Relaxed structures: CdGa4As4S

Films of CdGa4As4S with (11-20) faces were cut to different thicknesses. Each has the bulk's composition, and bare surfaces. Indices refer to the conventional cell of the ordered crystal (R3m). The in-plane lattice was held at the bulk's, and all atoms relaxed.

The (11-20) surface of CdGa4As4S (R3m), 4.0 Å film, relaxed in r2SCAN (VASP):
20
Lattice="16.7503 0.0059 0 -0.9675 6.8964 0 0 0 15.0073" pbc="T T F"
As 1.981 4.04 6.239
As 11.681 5.254 6.246
As 8.756 2.56 6.279
As 4.867 6.749 6.267
S 15.329 1.133 6.356
Ga 13.358 0.462 7.197
Ga 6.596 1.939 7.233
Cd -0.311 3.305 7.152
Ga 9.522 4.653 7.219
Ga 2.704 6.138 7.225
Ga 10.006 1.205 7.788
Ga 3.188 2.689 7.782
Ga 12.874 3.91 7.81
Ga 6.113 5.387 7.774
Cd -0.795 6.754 7.855
As 5.351 3.301 8.74
S 14.845 4.581 8.651
As 8.272 6.008 8.728
As 2.465 0.592 8.769
As 12.165 1.806 8.761

The (11-20) surface of CdGa4As4S (R3m), 4.0 Å film, relaxed in PBEsol (VASP):
20
Lattice="16.682 0.0001 0 -0.9659 6.8852 0 0 0 15.0073" pbc="T T F"
As 1.965 4.016 6.224
As 11.629 5.262 6.227
As 4.843 6.726 6.249
As 8.716 2.563 6.258
S 15.279 1.137 6.364
Ga 13.307 0.469 7.213
Ga 6.571 1.922 7.242
Cd -0.312 3.298 7.169
Ga 9.48 4.651 7.229
Ga 2.691 6.104 7.237
Ga 9.963 1.208 7.779
Ga 3.174 2.662 7.771
Ga 12.824 3.912 7.794
Ga 6.088 5.364 7.765
Cd -0.795 6.74 7.839
S 14.796 4.58 8.643
As 8.233 6.005 8.749
As 2.448 0.574 8.784
As 12.112 1.819 8.78
As 5.326 3.284 8.759

The (11-20) surface of CdGa4As4S (R3m), 6.0 Å film, relaxed in r2SCAN (VASP):
30
Lattice="16.7503 0.0059 0 -0.9675 6.8964 0 0 0 17.0146" pbc="T T F"
S 15.417 1.054 6.345
As 8.918 2.389 6.269
As 2.183 3.812 6.258
As 11.831 5.113 6.268
As 5.025 6.561 6.281
Cd -0.298 3.364 6.777
Ga 13.328 0.483 6.875
Ga 6.607 1.925 6.882
Ga 9.513 4.652 6.878
Ga 2.71 6.079 6.888
Cd 16.57 0.122 8.507
As 2.414 0.54 8.507
Ga 9.683 1.561 8.507
As 12.154 1.87 8.507
Ga 2.888 2.997 8.507
As 5.372 3.267 8.507
Ga 12.614 4.317 8.507
S 14.933 4.545 8.507
Ga 5.799 5.717 8.507
As 8.276 6.009 8.507
Ga 13.328 0.483 10.14
Ga 6.607 1.925 10.133
Ga 9.513 4.652 10.137
Ga 2.71 6.079 10.127
Cd -0.298 3.364 10.237
S 15.417 1.054 10.67
As 8.918 2.389 10.746
As 11.831 5.113 10.747
As 5.025 6.561 10.734
As 2.183 3.812 10.757

The (11-20) surface of CdGa4As4S (R3m), 6.0 Å film, relaxed in PBEsol (VASP):
30
Lattice="16.682 0.0001 0 -0.9659 6.8852 0 0 0 17.0146" pbc="T T F"
As 8.892 2.375 6.257
As 2.17 3.799 6.251
As 11.797 5.097 6.26
As 5.001 6.533 6.272
S 15.372 1.047 6.352
Cd -0.293 3.339 6.814
Ga 13.279 0.481 6.893
Ga 6.583 1.907 6.894
Ga 9.479 4.639 6.894
Ga 2.685 6.067 6.906
Cd 16.476 0.124 8.507
As 2.379 0.551 8.507
Ga 9.628 1.573 8.507
As 12.1 1.882 8.507
Ga 2.858 3.008 8.507
As 5.341 3.258 8.507
Ga 12.565 4.33 8.507
S 14.887 4.543 8.507
Ga 5.754 5.713 8.507
As 8.231 6.005 8.507
Ga 13.279 0.481 10.122
Ga 6.583 1.907 10.121
Ga 9.479 4.639 10.121
Ga 2.685 6.067 10.109
Cd -0.293 3.339 10.201
S 15.372 1.047 10.663
As 5.001 6.533 10.742
As 8.892 2.375 10.757
As 2.17 3.799 10.763
As 11.797 5.097 10.754

The (11-20) surface of CdGa4As4S (R3m), 8.0 Å film, relaxed in r2SCAN (VASP):
40
Lattice="16.7503 0.0059 0 -0.9675 6.8964 0 0 0 19.0219" pbc="T T F"
As 2.184 3.813 6.238
As 11.832 5.115 6.238
S 15.407 1.061 6.286
As 8.912 2.387 6.272
As 5.037 6.559 6.262
Cd -0.262 3.326 6.876
Ga 13.367 0.445 6.964
Ga 6.634 1.883 6.991
Ga 9.556 4.613 6.968
Ga 2.762 6.039 6.974
Cd 16.644 0.082 8.308
Ga 9.76 1.484 8.405
Ga 2.937 2.906 8.394
Ga 12.679 4.23 8.373
Ga 5.874 5.636 8.39
As 2.462 0.481 8.544
As 8.324 5.962 8.549
As 12.211 1.813 8.576
As 5.396 3.223 8.572
S 14.97 4.52 8.553
As 11.727 5.261 10.446
As 4.913 6.671 10.45
S 15.454 1.072 10.468
As 8.808 2.514 10.473
As 1.978 3.929 10.478
Ga 13.163 0.782 10.648
Ga 6.357 2.188 10.632
Ga 9.277 4.932 10.617
Ga 2.454 6.354 10.628
Cd 16.161 3.53 10.714
Ga 3.246 2.591 12.048
Ga 6.15 5.331 12.031
Ga 10.039 1.164 12.053
Ga 12.883 3.893 12.058
Cd -0.746 6.774 12.146
S 14.923 4.51 12.735
As 8.428 5.835 12.75
As 2.668 0.365 12.784
As 12.316 1.666 12.784
As 5.521 3.11 12.76

The (11-20) surface of CdGa4As4S (R3m), 8.0 Å film, relaxed in PBEsol (VASP):
40
Lattice="16.682 0.0001 0 -0.9659 6.8852 0 0 0 19.0219" pbc="T T F"
As 2.164 3.802 6.229
As 11.797 5.099 6.225
S 15.364 1.055 6.303
As 8.883 2.374 6.264
As 5.006 6.539 6.25
Cd -0.257 3.303 6.917
Ga 13.323 0.435 6.987
Ga 6.609 1.868 7.01
Ga 9.528 4.595 6.991
Ga 2.737 6.023 6.999
Cd 16.559 0.081 8.322
Ga 9.717 1.484 8.405
Ga 2.911 2.909 8.39
Ga 12.635 4.227 8.368
Ga 5.837 5.629 8.383
As 2.433 0.487 8.557
As 12.165 1.813 8.59
As 5.365 3.217 8.582
S 14.924 4.517 8.559
As 8.284 5.953 8.555
As 11.682 5.256 10.432
As 4.882 6.66 10.44
S 15.407 1.075 10.463
As 8.767 2.51 10.467
As 1.95 3.93 10.465
Ga 6.32 2.187 10.639
Ga 9.234 4.926 10.616
Ga 2.428 6.352 10.632
Ga 13.118 0.784 10.654
Cd 16.076 3.523 10.7
Ga 10.011 1.152 12.031
Ga 3.22 2.581 12.023
Ga 12.84 3.878 12.035
Ga 6.126 5.31 12.012
Cd -0.74 6.745 12.105
S 14.881 4.497 12.719
As 2.647 0.36 12.793
As 12.28 1.656 12.797
As 5.489 3.097 12.772
As 8.4 5.817 12.758
